Relaxed structures: Cs2IrPdO6

One point defect at a time was put into Cs2IrPdO6: Cs vacancy; Pd interstitial; H interstitial. The perfect cell has 30 atoms. Its lattice was held, and the atoms relaxed.

A neutral Cs vacancy in Cs2IrPdO6 (P-3m1), 30-atom cell, spin-polarized, not the ground state, relaxed in r2SCAN:
{"group": "R3", "cell": {"a": 11.025, "c": 15.827}, "sites": [["Cs", "3a", 0, 0, 0.0831], ["Cs", "3a", 0, 0, 0.742], ["Cs", "9b", 0.0021, 0.6735, 0.2604], ["Ir", "9b", 0.0019, 0.3374, 0.1656], ["O", "9b", 0.0002, 0.2028, 0.244], ["O", "9b", 0.001, 0.4669, 0.4203], ["O", "9b", 0.001, 0.4666, 0.7539], ["O", "9b", 0.0021, 0.2008, 0.58], ["O", "9b", 0.1353, 0.3356, 0.4191], ["O", "9b", 0.1354, 0.4664, 0.5789], ["Pd", "9b", 0.0008, 0.3337, 0.666]]}

A neutral Cs vacancy in Cs2IrPdO6 (P-3m1), 30-atom cell, spin-polarized, not the ground state, relaxed in PBEsol:
{"group": "R3", "cell": {"a": 10.911, "c": 15.774}, "sites": [["Cs", "3a", 0, 0, 0.0846], ["Cs", "3a", 0, 0, 0.7417], ["Cs", "9b", 0.0023, 0.6748, 0.2638], ["Ir", "9b", 0.0011, 0.3372, 0.1652], ["O", "9b", 0.0012, 0.4691, 0.4197], ["O", "9b", 0.0016, 0.4678, 0.7531], ["O", "9b", 0.0026, 0.1997, 0.5796], ["O", "9b", 0.1319, 0.465, 0.9108], ["O", "9b", 0.1369, 0.3363, 0.4179], ["O", "9b", 0.1373, 0.4681, 0.5788], ["Pd", "9b", 0.0014, 0.3338, 0.6656]]}

A neutral Pd interstitial in Cs2IrPdO6 (P-3m1), 30-atom cell, spin-polarized, not the ground state, relaxed in r2SCAN:
{"group": "R3", "cell": {"a": 11.025, "c": 15.827}, "sites": [["Cs", "3a", 0, 0, 0.2197], ["Cs", "3a", 0, 0, 0.6315], ["Cs", "3a", 0, 0, 0.9239], ["Cs", "9b", 0.0102, 0.335, 0.7479], ["Ir", "9b", 0.0097, 0.6687, 0.1747], ["O", "9b", 0.0004, 0.8141, 0.427], ["O", "9b", 0.0075, 0.5382, 0.2576], ["O", "9b", 0.009, 0.7996, 0.0918], ["O", "9b", 0.1326, 0.7943, 0.9171], ["O", "9b", 0.1353, 0.6772, 0.4299], ["O", "9b", 0.1427, 0.8066, 0.2524], ["Pd", "3a", 0, 0, 0.4267], ["Pd", "9b", 0.004, 0.6762, 0.3402]]}

A neutral Pd interstitial in Cs2IrPdO6 (P-3m1), 30-atom cell, spin-polarized, not the ground state, relaxed in PBEsol (doubtful):
{"group": "R3", "cell": {"a": 10.911, "c": 15.774}, "sites": [["Cs", "3a", 0, 0, 0.2184], ["Cs", "3a", 0, 0, 0.6341], ["Cs", "3a", 0, 0, 0.9233], ["Cs", "9b", 0.0156, 0.335, 0.7502], ["Ir", "9b", 0.0158, 0.6692, 0.1747], ["O", "9b", 0.0003, 0.82, 0.4263], ["O", "9b", 0.011, 0.5383, 0.2597], ["O", "9b", 0.0138, 0.8007, 0.0906], ["O", "9b", 0.1311, 0.7924, 0.9145], ["O", "9b", 0.1366, 0.6821, 0.4296], ["O", "9b", 0.1485, 0.8095, 0.253], ["Pd", "3a", 0, 0, 0.4275], ["Pd", "9b", 0.0054, 0.6776, 0.3396]]}

A neutral H interstitial in Cs2IrPdO6 (P-3m1), 30-atom cell, spin-polarized, not the ground state, relaxed in r2SCAN:
31
Lattice="-3.1826 -5.5123 -5.2758 -6.3651 0 5.2758 -3.1826 5.5123 -5.2758" pbc="T T T"
Ir -6.288 0.007 -7.947
H -5.73 2.293 -6.671
O -7.53 -0.694 -6.596
O -4.99 -0.591 -6.647
O -6.457 1.658 -6.626
Pd -6.279 0.07 -5.246
Cs -3.132 -1.862 -4.281
Cs -9.436 -1.847 -3.992
O -6.234 -1.433 -3.958
O -11.384 0.718 -4
O -4.393 -4.794 -3.907
O -4.961 0.785 -3.853
O -3.061 4.012 -3.891
O -7.545 0.748 -3.835
Cs -6.264 3.723 -3.754
Ir -6.225 -0.002 -2.624
O -9.536 -4.114 -1.414
O -1.231 -0.882 -1.406
O -7.527 -0.786 -1.406
O -4.957 -0.768 -1.38
O -8.199 4.703 -1.402
O -6.246 1.449 -1.338
Cs -6.362 -3.712 -1.158
Cs -3.095 1.835 -1.224
Cs -9.275 1.791 -1.14
Pd -6.265 -0.065 0.001
Pd -9.477 5.437 -0.028
O -7.586 0.65 1.348
O -6.292 -1.559 1.354
O -5.029 0.674 1.401
Ir -6.331 -0.093 2.63

A neutral H interstitial in Cs2IrPdO6 (P-3m1), 30-atom cell, spin-polarized, not the ground state, relaxed in PBEsol:
31
Lattice="-3.1497 -5.4555 -5.2579 -6.2995 0 5.2579 -3.1497 5.4555 -5.2579" pbc="T T T"
Ir -6.215 0.012 -7.919
H -5.653 2.321 -6.686
O -7.458 -0.669 -6.588
O -4.911 -0.574 -6.616
O -6.379 1.666 -6.624
Pd -6.203 0.067 -5.231
Cs -3.111 -1.838 -4.295
O -11.264 0.726 -3.984
O -4.361 -4.756 -3.925
Cs -9.331 -1.834 -3.943
O -6.171 -1.444 -3.944
O -3.024 3.967 -3.867
O -7.486 0.746 -3.84
O -4.889 0.779 -3.848
Cs -6.208 3.673 -3.706
Ir -6.17 -0.014 -2.625
O -9.446 -4.061 -1.408
O -1.226 -0.893 -1.394
O -7.474 -0.789 -1.397
O -4.901 -0.77 -1.37
O -8.098 4.649 -1.398
O -6.19 1.445 -1.338
Cs -3.077 1.771 -1.206
Cs -6.291 -3.66 -1.098
Cs -9.163 1.777 -1.079
Pd -6.209 -0.065 -0.008
Pd -9.385 5.381 -0.039
O -6.228 -1.563 1.336
O -7.529 0.645 1.338
O -4.968 0.675 1.383
Ir -6.264 -0.1 2.61
